Relaxed structures: ScPtPdIn

Films of ScPtPdIn with (110) faces were cut to different thicknesses. Each has the bulk's composition, and bare surfaces. The in-plane lattice was held at the bulk's, and all atoms relaxed.

The (110) surface of ScPtPdIn (F-43m), 4.6 Å film, relaxed in r2SCAN:
8
Lattice="6.535 0 0 0 4.621 0 0 0 15.2952" pbc="T T F"
In 0.019 2.31 6.339
Pd 4.95 0 6.592
Sc 3.225 2.31 6.586
Pt 1.608 0 6.691
Pt 4.875 2.31 8.604
Sc 6.493 0 8.709
Pd 1.683 2.31 8.703
In 3.287 0 8.956

The (110) surface of ScPtPdIn (F-43m), 4.6 Å film, relaxed in PBEsol:
8
Lattice="6.4905 0 0 0 4.5895 0 0 0 15.2952" pbc="T T F"
In 0.018 2.295 6.343
Pd 4.927 0 6.617
Sc 3.206 2.295 6.569
Pt 1.584 0 6.703
Pt 4.83 2.295 8.592
Sc 6.451 0 8.726
Pd 1.682 2.295 8.678
In 3.264 0 8.952

The (110) surface of ScPtPdIn (F-43m), 6.9 Å film, relaxed in r2SCAN:
12
Lattice="6.535 0 0 0 4.621 0 0 0 17.5905" pbc="T T F"
In 0.017 2.31 6.31
Sc 3.247 2.31 6.537
Pd 4.99 0 6.625
Pt 1.578 0 6.653
In 3.278 0 8.795
Sc 6.527 0 8.795
Pd 1.579 2.31 8.795
Pt 4.895 2.31 8.795
Pt 1.578 0 10.938
Pd 4.99 0 10.966
Sc 3.247 2.31 11.054
In 0.017 2.31 11.281

The (110) surface of ScPtPdIn (F-43m), 6.9 Å film, relaxed in PBEsol:
12
Lattice="6.4905 0 0 0 4.5895 0 0 0 17.5905" pbc="T T F"
In 0.013 2.295 6.332
Sc 3.225 2.295 6.544
Pd 4.95 0 6.643
Pt 1.567 0 6.659
In 3.254 0 8.795
Sc 6.488 0 8.795
Pd 1.577 2.295 8.795
Pt 4.869 2.295 8.795
Pt 1.567 0 10.931
Pd 4.95 0 10.947
Sc 3.225 2.295 11.047
In 0.013 2.295 11.259

The (110) surface of ScPtPdIn (F-43m), 9.2 Å film, relaxed in r2SCAN:
16
Lattice="6.535 0 0 0 4.621 0 0 0 19.8857" pbc="T T F"
In 0.013 2.31 6.317
Sc 3.235 2.31 6.548
Pd 5.002 0 6.637
Pt 1.574 0 6.657
Pt 4.918 2.31 8.749
Sc 0.002 0 8.814
In 3.27 0 8.788
Pd 1.591 2.31 8.774
Pt 1.651 0 11.137
Pd 4.858 0 11.112
In 0.003 2.31 11.098
Sc 3.269 2.31 11.071
Pd 1.735 2.31 13.249
Pt 4.841 2.31 13.228
Sc 6.503 0 13.338
In 3.28 0 13.569

The (110) surface of ScPtPdIn (F-43m), 9.2 Å film, relaxed in PBEsol:
16
Lattice="6.4905 0 0 0 4.5895 0 0 0 19.8857" pbc="T T F"
In 0.011 2.295 6.333
Sc 3.214 2.295 6.557
Pt 1.559 0 6.68
Pd 4.966 0 6.669
Pt 4.887 2.295 8.744
Sc 0.004 0 8.832
In 3.247 0 8.805
Pd 1.584 2.295 8.767
Pt 1.641 0 11.142
Pd 4.83 0 11.118
In 0.002 2.295 11.081
Sc 3.249 2.295 11.054
Pd 1.72 2.295 13.217
Pt 4.804 2.295 13.206
Sc 6.459 0 13.329
In 3.256 0 13.553
